Relaxed structures from a DFT study of interstitial W in Pb2ZrTiO6 (R3m)

They can include metastable forms and reference structures, such as a clean host or a free molecule. Learned potentials proposed many of the starting structures, and made any amorphous part.

A periodic cell (O36Pb12Ti6WZr6, charge +4), relaxed in r2SCAN:
61
Lattice="5.7339 -6.621 -4.7477 -2.867 8.2762 -4.7477 5.7339 6.621 4.7477" pbc="T T T"
O 4.192 2.482 -7.586
O 3.08 0.023 -7.545
Ti 2.848 1.674 -6.255
Pb 3.17 -1.383 -5.334
O 4.436 0.88 -5.311
O 4.388 5.604 -5.297
O 1.477 5.788 -5.348
O 5.717 -1.743 -5.215
O 2.895 3.221 -5.188
Pb 5.469 3.232 -5.017
O 7.102 6.137 -5.013
Zr 8.621 4.924 -3.904
Zr 2.858 5.078 -3.895
Zr 5.709 -0.058 -3.833
O 4.093 9.987 -3.202
O 0.19 1.696 -2.884
O 5.923 1.761 -2.876
O 1.301 4.205 -2.891
O 3.112 6.856 -2.943
O 4.079 -0.716 -2.842
O 4.3 4.051 -2.773
O 7.01 4.305 -2.775
O 7.112 -0.999 -2.731
Pb 2.77 1.702 -2.656
Pb 8.715 1.786 -2.666
Pb 5.874 6.524 -2.733
O 7.157 8.831 -2.707
O 1.438 8.972 -2.738
Pb -0.067 6.689 -2.57
Pb 5.979 -3.257 -2.519
Pb 2.116 11.184 -2.084
Ti 5.647 3.224 -1.761
Ti 2.97 -1.674 -1.525
Ti 8.572 -1.509 -1.48
Ti 0.094 3.32 -1.543
Ti 2.792 8.076 -1.402
O 7.374 2.7 -0.669
O 2.69 -0.075 -0.578
O 10.229 2.288 -0.596
O 1.582 2.57 -0.629
O 4.382 7.35 -0.606
O 4.437 2.332 -0.539
O 1.551 7.185 -0.485
O 7.35 7.222 -0.463
O 4.41 12.302 -0.459
O 8.297 -0.017 -0.391
O 2.953 9.638 -0.297
O 5.781 4.663 -0.212
Pb 5.804 0.202 -0.097
Pb 2.834 4.873 -0.07
Pb 5.708 10.062 -0.15
Zr 8.934 1.549 0.749
Zr 2.821 1.572 0.742
Zr 5.679 6.66 0.794
W 6.959 3.688 0.941
O 2.804 3.37 1.837
O 8.724 3.441 1.756
O 7.046 5.352 1.897
O 4.115 5.887 2.004
O 4.306 10.589 1.99
Pb 5.894 6.389 4.503

A periodic cell (O36Pb12Ti6WZr6, charge +4), relaxed in r2SCAN:
61
Lattice="5.7339 -6.621 -4.7477 -2.867 8.2762 -4.7477 5.7339 6.621 4.7477" pbc="T T T"
O 4.13 2.516 -7.616
Ti 2.771 1.595 -6.343
O 4.184 0.69 -5.364
O 4.899 5.275 -5.418
O 1.676 5.925 -5.396
O 7.306 5.899 -5.333
O 5.593 -1.728 -5.222
O 2.738 3.275 -5.217
Pb 2.991 -1.572 -4.906
Pb 5.029 2.804 -4.484
Zr 5.819 -0.125 -3.922
Zr 2.798 5.041 -3.856
Zr 8.746 5.028 -3.881
O 4.141 -0.697 -2.86
O 0.158 1.849 -2.903
O 8.491 6.76 -2.918
O 2.853 6.861 -2.859
O 2.987 -3.161 -2.846
O 1.302 4.35 -2.801
O 7.182 9.058 -2.805
Pb 2.694 1.367 -2.651
O 7.067 4.258 -2.685
O 4.089 9.35 -2.671
O 6.996 -1.061 -2.585
Pb 8.622 1.838 -2.635
O 4.271 4.225 -2.633
Pb 5.866 6.395 -2.6
Pb 5.8 -3.477 -2.518
O 5.971 1.606 -2.545
O 1.23 9.349 -2.501
Pb 0.075 6.634 -2.445
Ti 8.519 -1.386 -1.596
Ti 2.915 8.248 -1.58
Ti 2.984 -1.724 -1.516
Ti -0.055 3.275 -1.518
Ti 5.836 3.316 -1.495
W 0.951 10.881 -1.369
O 10.076 2.316 -0.572
O 1.449 2.559 -0.564
O 7.115 7.409 -0.555
O 2.946 -0.063 -0.478
Pb 5.673 0.191 -0.485
O 4.369 2.466 -0.459
Pb 3.063 4.739 -0.465
O 1.411 7.37 -0.53
O 4.482 12.318 -0.492
O 8.337 -0.052 -0.368
O 7.166 2.651 -0.358
O 5.556 4.978 -0.395
O 4.208 7.692 -0.409
O 2.42 10.049 -0.443
Pb 5.848 9.848 -0.192
Zr 2.776 1.585 0.647
Zr 8.574 1.638 0.907
Zr 5.653 6.667 0.856
O 3.061 3.409 1.818
Pb 6.138 3.528 1.84
O 7.181 5.84 1.999
O 4.084 6.014 2.031
O 4.294 10.614 1.964
Pb 5.68 6.662 4.595

A periodic cell (O36Pb12Ti6WZr6, charge +2, atomic moments summing to 3.6 μB), relaxed in r2SCAN:
61
Lattice="5.7339 -6.621 -4.7477 -2.867 8.2762 -4.7477 5.7339 6.621 4.7477" pbc="T T T"
O 4.175 2.32 -7.619
Ti 2.86 1.751 -6.259
Pb 3.37 -1.359 -5.537
O 5.718 -1.64 -5.323
O 2.763 3.333 -5.303
O 1.333 5.734 -5.268
O 4.192 5.86 -5.317
O 4.196 0.849 -5.213
O 7.048 5.795 -5.225
Pb 0.159 3.398 -4.923
Pb 5.792 3.249 -4.828
Zr 8.623 4.957 -3.98
Zr 5.757 0.009 -3.88
Zr 2.894 4.99 -3.895
O 7.208 -0.957 -2.875
O 4.313 4.047 -2.852
O 7.057 4.009 -2.853
O 1.296 4.072 -2.899
O 7.217 8.949 -2.852
O 1.464 9.086 -2.878
O 4.28 -0.944 -2.78
O 5.618 1.716 -2.822
O 2.683 6.694 -2.806
O 4.23 8.937 -2.835
O 8.438 6.596 -2.734
Pb 0.23 6.71 -2.566
Pb 5.71 -3.084 -2.51
Pb 2.989 1.661 -2.54
Pb 8.724 1.82 -2.515
Pb 5.934 6.683 -2.522
Pb 2.318 11.337 -2.379
Ti 5.666 3.302 -1.607
Ti 2.878 -1.634 -1.504
Ti 8.536 -1.582 -1.512
Ti 0.053 3.282 -1.533
Ti 2.924 8.23 -1.524
O 2.822 0.007 -0.579
O 4.24 2.484 -0.554
O 1.343 7.512 -0.555
O 8.547 -0.012 -0.538
O 7.094 2.4 -0.472
O 1.384 2.479 -0.538
O 10.02 2.479 -0.535
O 5.661 4.997 -0.511
O 4.161 7.401 -0.458
O 7.051 7.562 -0.538
O 2.77 9.894 -0.527
O 4.26 12.532 -0.445
Pb 5.754 0.103 -0.083
Pb 2.921 4.981 -0.062
W 7.081 4.102 0.69
Zr 2.756 1.63 0.809
Zr 8.676 1.573 0.844
Zr 5.671 6.736 0.86
O 2.842 3.354 1.917
O 4.171 5.746 1.917
O 7.191 5.744 1.914
O 5.612 8.4 1.937
O 8.496 3.335 1.961
O 4.242 10.691 1.99
Pb 5.803 6.511 4.584

A periodic cell (O36Pb12Ti6WZr6, charge +2, atomic moments summing to 1.8 μB), relaxed in r2SCAN:
61
Lattice="5.7339 -6.621 -4.7477 -2.867 8.2762 -4.7477 5.7339 6.621 4.7477" pbc="T T T"
O 4.145 2.36 -7.641
Ti 2.863 1.768 -6.258
Pb 3.383 -1.319 -5.541
O 5.836 -1.681 -5.285
O 2.759 3.373 -5.343
O 1.299 5.732 -5.276
O 4.179 5.869 -5.319
O 4.261 0.994 -5.2
O 7.019 5.843 -5.155
Pb 0.12 3.44 -4.899
Pb 5.745 3.215 -4.849
Zr 8.613 4.957 -3.971
Zr 5.741 -0.001 -3.87
Zr 2.89 4.993 -3.899
O 7.211 -0.921 -2.857
O 1.317 4.037 -2.911
O 4.311 4.006 -2.881
O 1.411 9.02 -2.854
O 4.245 -0.942 -2.803
O 5.686 1.709 -2.822
O 7.079 4.039 -2.801
O 8.448 6.644 -2.776
O 2.698 6.677 -2.805
O 4.202 8.964 -2.836
O 7.175 8.961 -2.82
Pb 8.705 1.862 -2.556
Pb 5.964 6.707 -2.556
Pb 0.238 6.763 -2.556
Pb 5.784 -3.119 -2.511
Pb 2.947 1.719 -2.549
Pb 2.295 11.302 -2.346
Ti 5.674 3.254 -1.628
Ti 2.879 -1.598 -1.506
Ti 8.555 -1.583 -1.516
Ti 0.057 3.296 -1.52
Ti 2.937 8.221 -1.504
O 2.778 -0.006 -0.577
O 1.411 2.452 -0.58
O 8.513 -0.011 -0.526
O 7.097 2.393 -0.472
O 4.258 2.465 -0.541
O 10.024 2.498 -0.521
O 4.193 7.342 -0.491
O 1.382 7.47 -0.535
O 7.103 7.521 -0.52
O 4.246 12.495 -0.485
O 5.734 4.951 -0.447
O 2.833 9.819 -0.435
Pb 5.769 0.08 -0.066
Pb 2.84 5.019 -0.067
W 7.065 4.09 0.658
Zr 8.682 1.548 0.802
Zr 2.759 1.644 0.805
Zr 5.665 6.754 0.874
O 2.752 3.358 1.923
O 8.381 3.377 1.866
O 4.175 5.723 1.932
O 7.171 5.708 1.883
O 5.618 8.392 1.943
O 4.274 10.692 1.976
Pb 5.817 6.484 4.582

A periodic cell (O36Pb12Ti6WZr6, charge +1, atomic moments summing to 2.7 μB), relaxed in r2SCAN:
61
Lattice="5.7339 -6.621 -4.7477 -2.867 8.2762 -4.7477 5.7339 6.621 4.7477" pbc="T T T"
O 4.162 2.492 -7.531
Ti 2.963 1.68 -6.402
O 4.218 5.879 -5.277
O 4.24 0.854 -5.209
O 2.769 3.26 -5.164
O 1.344 5.739 -5.213
O 5.702 -1.743 -5.117
Pb 0.303 3.153 -5.081
O 7.063 5.78 -5.143
Pb 6.003 3.319 -4.953
Zr 2.916 4.973 -3.966
Zr 5.701 0.025 -3.909
Zr 8.717 4.973 -3.886
Pb 2.822 1.125 -3.22
O 2.756 6.771 -2.882
O 7.152 -0.884 -2.768
O 5.773 1.771 -2.821
O 7.098 4.176 -2.842
O 8.484 6.708 -2.766
O 4.091 9.214 -2.835
Pb 6.023 -3.205 -2.671
O 4.201 -0.829 -2.713
O 1.345 4.196 -2.749
O 4.405 4.188 -2.737
Pb 0.292 6.749 -2.633
O 1.327 9.001 -2.606
O 7.086 9.064 -2.58
Pb 8.686 1.808 -2.454
Pb 5.995 6.474 -2.537
Ti 5.742 3.296 -1.551
Ti 2.928 8.352 -1.586
Ti 2.951 -1.693 -1.486
Ti 0.044 3.34 -1.53
W 2.875 3.336 -1.545
Ti 8.679 -1.685 -1.44
O 7.28 2.567 -0.565
O 4.217 12.445 -0.556
O 10.018 2.469 -0.457
O 5.835 4.972 -0.48
O 1.45 7.376 -0.489
O 4.244 7.472 -0.508
O 2.751 9.918 -0.475
Pb 0.325 -0.038 -0.411
O 8.445 -0.03 -0.422
O 1.361 2.417 -0.392
O 4.438 2.461 -0.377
O 7.149 7.511 -0.393
O 2.761 -0.124 -0.315
Pb 5.972 -0.061 -0.251
Pb 8.653 4.689 -0.336
Pb 2.82 5.509 0.094
Zr 5.696 6.607 0.843
Zr 8.698 1.614 0.867
Zr 2.941 1.675 0.869
O 8.443 3.425 1.918
O 2.741 3.363 2.049
O 4.202 5.791 2.048
O 5.719 8.372 1.953
O 7.151 5.867 2.092
O 4.24 10.685 2.116
Pb 5.991 3.309 2.158

A periodic cell (O36Pb12Ti6WZr6, charge +1, atomic moments summing to 2.7 μB), relaxed in r2SCAN:
61
Lattice="5.7339 -6.621 -4.7477 -2.867 8.2762 -4.7477 5.7339 6.621 4.7477" pbc="T T T"
O 4.221 2.473 -7.446
Ti 2.914 1.621 -6.224
O 5.664 -1.607 -5.303
O 7.297 5.892 -5.283
O 4.143 0.8 -5.152
O 2.712 3.241 -5.157
O 1.446 5.856 -5.232
O 4.469 5.765 -5.07
Pb 0.248 3.248 -5
Pb 5.935 3.294 -5.011
Pb 3.068 -1.753 -4.897
Zr 5.789 0.05 -3.987
Zr 2.931 4.985 -3.913
Zr 8.682 4.956 -3.885
Pb 5.612 -3.864 -3.158
O 7.34 -0.739 -2.87
O 5.627 1.802 -2.865
O 1.24 4.183 -2.877
O 6.973 4.212 -2.879
O 4.32 -0.835 -2.752
O 8.452 6.726 -2.819
O 1.453 9.107 -2.828
O 7.2 9.115 -2.827
O 2.715 6.662 -2.679
O 4.217 9.061 -2.738
Pb 3.124 1.722 -2.581
O 4.186 4.041 -2.643
Pb 0.267 6.644 -2.623
Pb 5.922 6.615 -2.56
Pb 8.87 1.635 -2.549
W 5.902 -1.603 -1.586
Ti 8.555 -1.633 -1.59
Ti 0.065 3.379 -1.624
Ti 5.783 3.393 -1.623
Ti 2.808 -1.623 -1.506
Ti 2.924 8.255 -1.466
O 5.644 5.006 -0.558
O 7.034 7.533 -0.596
O 1.301 7.615 -0.582
O 2.899 0.008 -0.5
O 8.763 0.05 -0.531
O 4.32 2.481 -0.484
O 7.125 2.533 -0.533
O 1.4 2.605 -0.48
O 10.05 2.569 -0.451
O 2.699 9.958 -0.505
O 4.363 12.431 -0.47
O 4.166 7.472 -0.379
Pb 3.132 4.94 -0.253
Pb 5.629 0.562 0.05
Zr 2.773 1.653 0.823
Zr 8.509 1.671 0.844
Zr 5.839 6.62 0.871
O 2.993 3.398 1.944
O 8.705 3.416 1.897
O 4.336 5.76 1.926
O 7.315 5.753 1.922
O 5.671 8.379 1.933
O 4.238 10.65 2.038
Pb 5.533 3.391 2.283
Pb 5.495 6.406 4.498

A periodic cell (O36Pb12Ti6WZr6, charge -2), relaxed in r2SCAN:
61
Lattice="5.7339 -6.621 -4.7477 -2.867 8.2762 -4.7477 5.7339 6.621 4.7477" pbc="T T T"
O 4.075 2.517 -7.662
Ti 2.927 1.577 -6.284
Pb 0.464 3.617 -5.458
O 4.36 0.709 -5.42
O 4.299 5.644 -5.313
O 5.785 -1.762 -5.185
O 2.983 3.089 -5.157
O 7.104 5.726 -5.215
O 1.409 6.068 -5.192
Pb 5.739 3.337 -4.791
Zr 5.611 -0.065 -3.951
Zr 8.63 4.903 -3.908
Zr 2.887 4.977 -3.902
O 4.097 -0.869 -2.879
O 5.771 1.725 -2.938
O 2.944 6.679 -2.87
O 8.545 6.73 -2.929
O 4.105 9.148 -2.9
O 7.138 -0.964 -2.829
O 4.295 4.002 -2.783
O 1.409 4.144 -2.763
O 6.98 4.191 -2.817
O 1.368 8.857 -2.848
Pb 5.946 -3.245 -2.593
Pb 5.938 6.681 -2.578
O 7.043 8.96 -2.64
Pb 8.183 1.315 -2.49
Pb 2.764 1.882 -2.509
Pb 0.182 6.587 -2.521
Ti 8.704 -1.749 -1.504
Ti 2.844 -1.545 -1.525
Ti -0.074 3.255 -1.547
Ti 5.699 3.346 -1.495
Ti 2.911 8.261 -1.499
O 2.613 0.046 -0.573
O 1.44 7.226 -0.583
O 4.34 7.346 -0.608
O 4.251 12.467 -0.553
O 4.359 2.345 -0.524
O 7.174 2.528 -0.525
O 1.539 2.587 -0.533
O 7.287 7.21 -0.533
O 2.722 9.94 -0.538
O 8.534 -0.166 -0.372
O 5.7 4.859 -0.449
O 10.165 2.386 -0.349
Pb 2.638 4.949 -0.19
Pb 0.107 -0.04 -0.142
Pb 8.443 4.972 -0.12
Pb 5.748 -0.021 -0.04
W 4.274 9.062 0.696
Zr 8.625 1.618 0.775
Zr 5.659 6.609 0.836
Zr 2.888 1.65 0.85
O 2.787 3.342 1.941
O 7.152 5.609 1.874
O 8.477 3.317 1.981
O 4.189 5.685 1.996
O 5.84 8.3 2.027
O 4.343 10.725 2.087
Pb 5.97 3.322 2.191

A periodic cell (O36Pb12Ti6WZr6, atomic moments summing to 1.8 μB), relaxed in r2SCAN:
61
Lattice="5.7339 -6.621 -4.7477 -2.867 8.2762 -4.7477 5.7339 6.621 4.7477" pbc="T T T"
O 4.132 2.347 -7.654
Ti 2.853 1.774 -6.285
Pb 3.388 -1.327 -5.498
O 2.686 3.389 -5.374
O 5.897 -1.749 -5.26
O 4.259 5.8 -5.292
O 1.428 5.853 -5.269
O 4.239 1.048 -5.197
O 7.09 5.841 -5.209
Pb 0.116 3.297 -4.9
Pb 5.729 3.266 -4.791
Zr 8.617 4.973 -3.958
Zr 5.765 0.026 -3.88
Zr 2.866 4.991 -3.901
O 4.285 3.983 -2.889
O 1.283 4.051 -2.926
O 7.03 4.069 -2.857
O 7.165 8.943 -2.895
O 1.401 9.007 -2.866
O 4.274 -0.913 -2.847
O 7.208 -0.901 -2.825
O 5.673 1.708 -2.807
O 2.71 6.667 -2.788
O 4.183 8.982 -2.811
O 8.423 6.622 -2.724
Pb 8.792 1.791 -2.569
Pb 5.95 6.72 -2.567
Pb 0.201 6.771 -2.574
Pb 5.632 -3.077 -2.499
Pb 3.046 1.645 -2.541
Pb 2.297 11.282 -2.406
Ti 0.058 3.28 -1.55
Ti 5.723 3.318 -1.554
Ti 2.801 -1.663 -1.535
Ti 8.526 -1.582 -1.505
Ti 2.934 8.223 -1.496
O 2.972 -0.004 -0.56
O 1.401 2.365 -0.628
O 1.372 7.473 -0.553
O 8.595 -0.031 -0.515
O 7.105 2.416 -0.517
O 10.058 2.417 -0.527
O 4.256 2.479 -0.538
O 5.654 4.991 -0.531
O 4.184 7.392 -0.472
O 7.071 7.568 -0.532
O 2.838 9.849 -0.437
O 4.325 12.491 -0.404
Pb 5.567 0.025 -0.117
Pb 2.882 4.966 -0.05
W 7.128 4.129 0.698
Zr 2.727 1.619 0.783
Zr 8.549 1.636 0.829
Zr 5.708 6.631 0.841
O 2.789 3.371 1.858
O 4.172 5.749 1.922
O 5.575 8.386 1.866
O 8.584 3.345 2.018
O 7.211 5.792 2.003
O 4.232 10.686 2.038
Pb 5.599 6.623 4.585

A periodic cell (O36Pb12Ti6WZr6, charge +1, atomic moments summing to 2.7 μB), relaxed in r2SCAN:
61
Lattice="5.7339 -6.621 -4.7477 -2.867 8.2762 -4.7477 5.7339 6.621 4.7477" pbc="T T T"
O 4.15 2.353 -7.622
Ti 2.851 1.757 -6.287
Pb 3.359 -1.353 -5.539
O 5.701 -1.659 -5.324
O 2.733 3.322 -5.304
O 1.4 5.777 -5.265
O 4.244 5.804 -5.302
O 7.082 5.792 -5.25
O 4.194 0.856 -5.235
Pb 0.147 3.375 -4.923
Pb 5.739 3.291 -4.767
Zr 8.617 4.965 -3.98
Zr 5.766 0.014 -3.892
Zr 2.88 4.992 -3.9
O 7.197 -0.959 -2.855
O 4.287 4.009 -2.865
O 1.266 4.103 -2.899
O 7.029 4.056 -2.861
O 7.186 8.929 -2.887
O 1.457 9.086 -2.864
O 4.282 -0.927 -2.806
O 5.622 1.711 -2.831
O 2.697 6.698 -2.813
O 4.22 8.953 -2.822
O 8.443 6.607 -2.744
Pb 8.804 1.749 -2.56
Pb 0.228 6.699 -2.587
Pb 5.911 6.762 -2.562
Pb 5.636 -3.064 -2.497
Pb 3.075 1.662 -2.534
Pb 2.314 11.292 -2.39
Ti 0.051 3.27 -1.559
Ti 5.726 3.333 -1.552
Ti 2.82 -1.652 -1.536
Ti 8.529 -1.59 -1.512
Ti 2.921 8.221 -1.501
O 1.384 2.471 -0.554
O 1.365 7.475 -0.559
O 7.051 7.548 -0.557
O 2.939 -0.003 -0.527
O 8.593 -0.046 -0.514
O 7.096 2.393 -0.506
O 10.037 2.428 -0.541
O 4.256 2.482 -0.543
O 5.623 4.995 -0.506
O 4.178 7.425 -0.455
O 2.779 9.888 -0.511
O 4.305 12.5 -0.419
Pb 5.637 0.069 -0.095
Pb 2.94 4.963 -0.051
W 7.095 4.107 0.735
Zr 2.737 1.616 0.791
Zr 8.584 1.636 0.82
Zr 5.729 6.664 0.836
O 2.887 3.369 1.885
O 4.16 5.795 1.915
O 5.593 8.405 1.899
O 8.586 3.331 2.032
O 7.21 5.801 2.013
O 4.217 10.688 2.006
Pb 5.671 6.588 4.597

A periodic cell (O36Pb12Ti6WZr6, charge +1, atomic moments summing to 0.9 μB), relaxed in r2SCAN:
61
Lattice="5.7339 -6.621 -4.7477 -2.867 8.2762 -4.7477 5.7339 6.621 4.7477" pbc="T T T"
O 4.105 2.401 -7.649
Ti 2.855 1.78 -6.272
Pb 3.382 -1.3 -5.53
O 5.827 -1.722 -5.261
O 2.703 3.359 -5.326
O 1.375 5.778 -5.301
O 4.231 5.799 -5.313
O 4.275 1.016 -5.233
O 7.069 5.822 -5.2
Pb 0.118 3.363 -4.888
Pb 5.721 3.271 -4.782
Zr 8.615 4.964 -3.972
Zr 5.753 0.016 -3.869
Zr 2.876 4.993 -3.896
O 4.274 3.986 -2.873
O 1.269 4.094 -2.916
O 7.144 8.949 -2.851
O 1.38 9.01 -2.852
O 4.264 -0.905 -2.818
O 7.205 -0.921 -2.829
O 5.683 1.724 -2.844
O 7.042 4.094 -2.818
O 2.714 6.693 -2.821
O 8.451 6.65 -2.782
O 4.158 9.013 -2.836
Pb 8.778 1.804 -2.578
Pb 5.957 6.726 -2.57
Pb 0.228 6.767 -2.555
Pb 5.686 -3.075 -2.503
Pb 3.033 1.695 -2.536
Pb 2.299 11.262 -2.364
Ti 5.729 3.294 -1.562
Ti 2.83 -1.621 -1.484
Ti 8.539 -1.591 -1.503
Ti 0.055 3.29 -1.542
Ti 2.941 8.21 -1.488
O 1.427 2.434 -0.621
O 8.587 -0.062 -0.479
O 2.87 -0.013 -0.549
O 4.287 2.428 -0.526
O 7.121 2.359 -0.549
O 10.063 2.408 -0.527
O 5.665 4.964 -0.476
O 1.413 7.421 -0.543
O 4.227 7.394 -0.496
O 7.117 7.496 -0.536
O 2.817 9.82 -0.421
O 4.32 12.444 -0.439
Pb 5.652 0.082 -0.081
Pb 2.858 5.005 -0.051
W 7.074 4.082 0.648
Zr 2.722 1.642 0.795
Zr 8.578 1.615 0.808
Zr 5.721 6.666 0.863
O 2.81 3.379 1.875
O 8.469 3.412 1.901
O 4.167 5.771 1.923
O 5.616 8.401 1.873
O 7.198 5.707 1.954
O 4.23 10.675 2.024
Pb 5.641 6.598 4.613

A periodic cell (O78Pb26Ti13WZr13, charge +4), relaxed in r2SCAN:
131
Lattice="11.4679 -3.3105 4.7477 8.6009 1.6552 -9.4954 2.867 8.2762 9.4954" pbc="T T T"
O 9.996 2.4 -7.611
Ti 8.641 1.668 -6.275
O 10 0.848 -5.291
O 15.704 0.838 -5.274
O 7.131 0.897 -5.339
O 12.856 0.9 -5.332
O 8.52 3.342 -5.338
Pb 11.585 3.29 -4.851
Zr 11.527 0.009 -3.872
Zr 17.224 0.017 -3.914
Zr 8.696 4.948 -3.889
O 15.73 -0.929 -2.9
O 13.031 -0.843 -2.89
O 18.742 -0.844 -2.897
O 5.628 1.829 -2.94
O 11.428 1.762 -2.882
O 17.208 1.758 -2.89
O 7.023 4.141 -2.934
O 10.101 4.05 -2.857
O 12.807 4.101 -2.902
Pb 14.423 1.768 -2.647
Pb 8.841 1.596 -2.533
Pb 11.48 6.725 -2.476
Ti 5.836 3.136 -1.619
Ti 17.147 3.347 -1.628
Ti 14.357 -1.673 -1.541
Ti 11.455 3.379 -1.539
O 2.854 0.024 -0.573
O 8.645 0.015 -0.555
O 14.38 -0.045 -0.579
O 4.326 2.475 -0.611
O 7.164 2.488 -0.585
O 10.047 2.481 -0.584
O 12.898 2.539 -0.619
O 15.791 2.469 -0.592
O 18.619 2.498 -0.62
O 11.374 4.996 -0.587
O 17.118 4.994 -0.62
O 12.952 7.4 -0.561
O 10.106 7.527 -0.579
Pb 17.421 0.061 -0.247
Pb 14.429 5.22 -0.232
Pb 5.748 0.024 -0.065
Pb 11.342 -0.029 -0.12
Pb 8.71 4.995 -0.084
Zr 14.179 1.579 0.579
Zr 11.456 6.667 0.848
Zr 2.891 1.679 0.859
Zr 8.599 1.674 0.854
Pb 17.784 3.65 1.447
O 11.42 -1.526 1.849
O 4.345 0.734 1.845
O 12.812 0.792 1.828
O 8.653 3.431 1.844
O 12.956 5.678 1.845
O 15.65 5.747 1.828
O 9.909 5.806 1.837
O 10.125 0.824 1.856
O 7.04 0.856 1.88
O 20.138 3.401 1.925
O 7.211 5.694 1.931
O 18.72 5.836 1.934
O 11.444 8.387 1.892
O 15.746 0.975 1.998
O 14.453 3.265 1.976
O 2.888 3.374 1.995
Pb 8.646 -1.774 2.237
Pb 14.389 8.505 2.246
Pb 14.327 -1.646 2.301
Pb 5.795 3.318 2.289
Pb 11.375 3.294 2.259
Pb 8.686 8.351 2.257
W 15.771 2.516 3.076
Ti 5.77 0.031 3.227
Ti 11.407 -0.009 3.169
Ti 8.608 4.998 3.235
Ti 14.183 5.167 3.155
Ti 20.076 4.972 3.269
O 9.998 -0.8 4.13
O 17.086 1.71 4.146
O 10.051 4.146 4.118
O 15.775 4.064 4.121
O 12.864 -0.828 4.165
O 5.645 1.687 4.156
O 11.411 1.669 4.158
O 7.207 4.097 4.175
O 4.337 4.226 4.207
O 12.921 4.17 4.171
O 8.619 6.618 4.207
O 14.313 6.643 4.189
O 20.113 6.662 4.156
O 18.718 4.183 4.285
Pb 8.664 1.696 4.607
Pb 11.461 -3.267 4.686
Pb 5.79 6.661 4.694
Pb 11.455 6.736 4.707
Pb 17.297 6.663 4.669
Pb 13.8 1.433 4.84
Zr 5.734 3.365 5.599
Zr 11.427 3.418 5.599
Zr 8.595 8.298 5.576
Zr 17.271 3.336 5.704
O 9.871 2.503 6.547
O 7.166 2.333 6.601
O 11.386 5.13 6.621
O 17.124 5.084 6.596
O 4.391 7.397 6.636
O 7.093 7.431 6.642
O 10.108 7.482 6.626
O 12.803 7.468 6.629
O 15.64 2.534 6.664
O 5.787 5.066 6.659
O 12.847 2.497 6.754
Pb 14.428 4.92 7.005
Pb 8.645 5.07 7.026
Pb 11.432 0.075 7.076
Ti 14.402 1.662 7.991
Ti 5.742 6.672 7.979
Ti 11.461 6.654 7.983
O 18.6 5.718 8.886
O 12.859 5.778 8.923
O 15.76 5.783 8.889
O 9.99 5.865 8.918
O 12.909 0.86 8.96
O 14.261 3.336 8.955
O 7.139 5.798 8.951
Pb 11.775 3.394 9.252
Zr 14.381 4.997 10.355
Zr 8.6 5.054 10.371
O 12.831 4.131 11.341
O 8.59 6.759 11.385
